Relaxed structures: BaPd2Ge

Films of BaPd2Ge were cut with (10-10) or (11-20) faces. Each has the bulk's composition, and bare surfaces. Indices refer to the conventional cell of the ordered crystal (R-3m). The in-plane lattice was held at the bulk's, and all atoms relaxed.

BaPd2Ge (R-3m), relaxed in PBEsol (Quantum ESPRESSO):
{"group": "R-3m", "cell": {"a": 4.361, "c": 16.628}, "sites": [["Ba", "3a", 0, 0, 0], ["Ge", "3b", 0, 0, 0.5], ["Pd", "6c", 0, 0, 0.1973]]}

The (10-10) surface of BaPd2Ge (R-3m), 12.6 Å film, relaxed in r2SCAN (VASP):
40
Lattice="4.4063 0 0 0 16.7701 0 0 0 24.3149" pbc="T T F"
Ba 2.203 11.135 6.525
Pd 2.203 7.938 6.555
Pd 2.203 14.225 6.598
Ge 2.203 2.954 6.685
Ba 0 5.643 7.394
Pd 0 2.502 7.704
Pd 0 8.973 7.74
Ge 0 13.837 7.811
Ba 2.203 16.742 8.615
Ge 2.203 8.421 8.96
Pd 2.203 3.301 9.126
Pd 2.203 13.364 9.107
Ge 0 2.834 10.242
Pd 0 7.845 10.224
Ba 0 11.159 10.317
Pd 0 14.48 10.284
Ba 2.203 5.579 11.541
Pd 2.203 8.858 11.494
Ge 2.203 13.992 11.544
Pd 2.203 2.238 11.587
Pd 0 3.352 12.728
Ba 0 0.011 12.774
Ge 0 8.369 12.771
Pd 0 13.503 12.821
Pd 2.203 7.881 14.031
Ba 2.203 11.202 13.998
Ge 2.203 2.756 14.073
Pd 2.203 14.515 14.091
Pd 0 2.289 15.189
Pd 0 8.996 15.208
Ge 0 13.939 15.355
Ba 0 5.618 15.7
Ge 2.203 8.524 16.504
Pd 2.203 3.088 16.611
Pd 2.203 13.387 16.575
Ba 2.203 16.717 16.92
Ge 0 2.636 17.63
Pd 0 8.135 17.716
Ba 0 11.225 17.789
Pd 0 14.423 17.76

The (10-10) surface of BaPd2Ge (R-3m), 12.6 Å film, relaxed in PBEsol (Quantum ESPRESSO):
40
Lattice="4.3611 0 0 0 16.6279 0 0 0 24.3149" pbc="T T F"
Pd 2.181 7.834 6.625
Ba 2.181 11.02 6.58
Pd 2.181 14.097 6.622
Ge 2.181 2.914 6.703
Ba 0 5.603 7.506
Pd 0 2.465 7.73
Pd 0 8.918 7.785
Ge 0 13.716 7.825
Ba 2.181 16.595 8.663
Ge 2.181 8.367 9.008
Pd 2.181 3.296 9.14
Pd 2.181 13.232 9.121
Ge 0 2.814 10.257
Pd 0 7.767 10.252
Ba 0 11.066 10.338
Pd 0 14.378 10.279
Pd 2.181 8.796 11.52
Ge 2.181 13.891 11.539
Pd 2.181 2.207 11.582
Ba 2.181 5.528 11.56
Pd 0 3.335 12.733
Ba 0 0.014 12.754
Ge 0 8.28 12.776
Pd 0 13.375 12.795
Pd 2.181 7.792 14.036
Ba 2.181 11.105 13.977
Ge 2.181 2.729 14.057
Pd 2.181 14.403 14.063
Pd 0 2.246 15.175
Pd 0 8.938 15.194
Ge 0 13.804 15.306
Ba 0 5.575 15.652
Ge 2.181 8.455 16.49
Pd 2.181 13.252 16.53
Pd 2.181 3.078 16.585
Ba 2.181 16.568 16.809
Ge 0 2.628 17.612
Pd 0 8.073 17.693
Ba 0 11.151 17.735
Pd 0 14.337 17.69

The (11-20) surface of BaPd2Ge (R-3m), 13.1 Å film, relaxed in r2SCAN (VASP):
24
Lattice="7.5588 0.0257 0 -2.4408 5.6359 0 0 0 23.8877" pbc="T T F"
Ba 2.559 2.831 6.184
Pd 4.946 0.736 6.562
Ge -1.22 2.818 6.638
Pd 0.172 4.925 6.562
Ba 0 0 8.516
Ge 3.779 0.013 8.682
Pd 5.064 2.296 8.751
Pd 0.054 3.366 8.751
Pd 5.014 0.601 10.867
Ge -1.22 2.818 10.851
Ba 2.559 2.831 10.852
Pd 0.104 5.061 10.867
Ba 0 0 13.036
Ge 3.779 0.013 13.036
Pd 5.104 2.256 13.021
Pd 0.014 3.406 13.021
Pd 5.054 0.561 15.137
Pd 0.064 5.101 15.137
Ge -1.22 2.818 15.206
Ba 2.559 2.831 15.372
Ge 3.779 0.013 17.25
Pd 5.172 2.12 17.325
Pd -0.054 3.541 17.325
Ba 0 0 17.704

The (11-20) surface of BaPd2Ge (R-3m), 13.1 Å film, relaxed in PBEsol (Quantum ESPRESSO):
24
Lattice="7.4886 0.0187 0 -2.4231 5.5847 0 0 0 23.8877" pbc="T T F"
Ba 2.533 2.802 6.267
Pd 4.913 0.712 6.59
Pd 0.153 4.892 6.59
Ge -1.212 2.792 6.663
Ba 0 0 8.554
Ge 3.744 0.009 8.702
Pd 5.003 2.276 8.769
Pd 0.063 3.327 8.769
Pd 4.98 0.58 10.874
Ge -1.212 2.792 10.86
Ba 2.533 2.802 10.868
Pd 0.085 5.024 10.874
Ba 0 0 13.02
Ge 3.744 0.009 13.028
Pd 5.041 2.241 13.014
Pd 0.024 3.363 13.014
Pd 5.019 0.544 15.119
Pd 0.047 5.059 15.119
Ge -1.212 2.792 15.186
Ba 2.533 2.802 15.334
Ge 3.744 0.009 17.225
Pd 5.108 2.109 17.298
Pd -0.043 3.495 17.298
Ba 0 0 17.62
